Cubic MnRhCoAl from first principles

MnRhCoAl was derived from MnRhCoGa (F-43m) by replacing Ga by Al.

Structure relaxed by PBEsol in the program VASP. Also run on that structure: the hybrid HSE06 (our DFT code). Relaxed separately: the machine-learned potential SevenNet-l3i5.

Computing times, on virtual CPUs of a shared AMD EPYC server
Method | k-points | One run
PBEsol (VASP) | 10×10×10 | not given
r2SCAN (our DFT code) | 10×10×10 | 25 s on 1 CPU
HSE06 (our DFT code) | 10×10×10 | 36 s on 8 CPUs
RPA@PBEsol (VASP) | n/a | not given
SevenNet-l3i5 | n/a | under 1 s on 1 CPU
PBEsol+DMFT (w2dynamics) | 10×10×10 | not given
One run is the wall time to compute the 4-atom cell from scratch, at fixed geometry with those k-points, plus any analysis of its bands, orbitals and charges, which differs between methods. The RPA's time for a cell covers about twenty starts of its program, on the primitive cell and several k-meshes, which count as one run. DMFT's k-points and times are for primitive cells, which can have fewer atoms, and one run covers its bands and all the iterations of its loop.

The formation energy's elemental references include antiferromagnetic fcc Mn. The orbital moments come from the runs for the magnetic anisotropy, which add spin-orbit coupling to each method's collinear density on a finer k-mesh than the one listed (in the first method, 13×13×13), with the spins along a cube axis. The element is Mn. Such a moment is a mean over its atoms, is positive along an atom's spin, and counts only what lies near the atom, in a way that differs between programs. In tests, PBEsol's were about right for Ni, but 25 to 40% below the measured ones for Fe and Co. HSE06 tends to make a metal's bands too wide and its moments too large, so a GGA is often nearer to measurement. Bulk MnRhCoAl (MnRhCoAl) was computed with parallel spins. At its relaxed geometry under PBEsol, one antiparallel start ends about 65 meV per magnetic atom higher, and no other order was tried.

The crystal is cubic, F-43m (No. 216), with a = 5.811 Å. Its sites are Mn 4a (0, 0, 0); Co 4c (1/4, 1/4, 1/4); Al 4b (0, 0, 1/2); Rh 4d (1/4, 1/4, 3/4).

Property | PBEsol | HSE06 | SevenNet-l3i5
Formation energy (eV/atom) | −0.466 | n/a | −0.526
Spin moment per atom (μB) | 1.01 | 1.25 | n/a
Volume per atom (Å³) | 12.26 | n/a | 12.92
Orbital moment of the most magnetic element (μB) | 0.025 | n/a | n/a

It has no band gap in PBEsol, and the states at the Fermi level are mainly Mn d, Co d and Rh d. It has none in HSE06 either. Dynamical mean-field theory (PBEsol+DMFT in w2dynamics; U = 7.3 eV and J = 0.88 eV on Co d; U = 6 eV and J = 0.76 eV on Mn d; U = 4.5 eV and J = 0.67 eV on Rh d) describes the paramagnet at 600 K. Such results depend on U and J. The paramagnet is a bad metal, in which d electrons of Mn scatter too strongly to form quasiparticles, so it has no mass enhancement. It has unscreened d moments of up to 3.5 μB.

At 0 K, PBEsol in our DFT code finds no imaginary vibration at the zone centre. The RPA's numerical error is about 5 meV per atom in a crystal with a clear gap and 15 in one without (40 in a magnetic metal), or at times three times that, so it doesn't resolve smaller differences. Its formation energies count from magnetic elements whose own energies can be 0.1 to 0.2 eV per atom off. In RPA@PBEsol (VASP), at the PBEsol geometry and so with some strain energy, this crystal's formation energy from the elements is −0.490 eV/atom.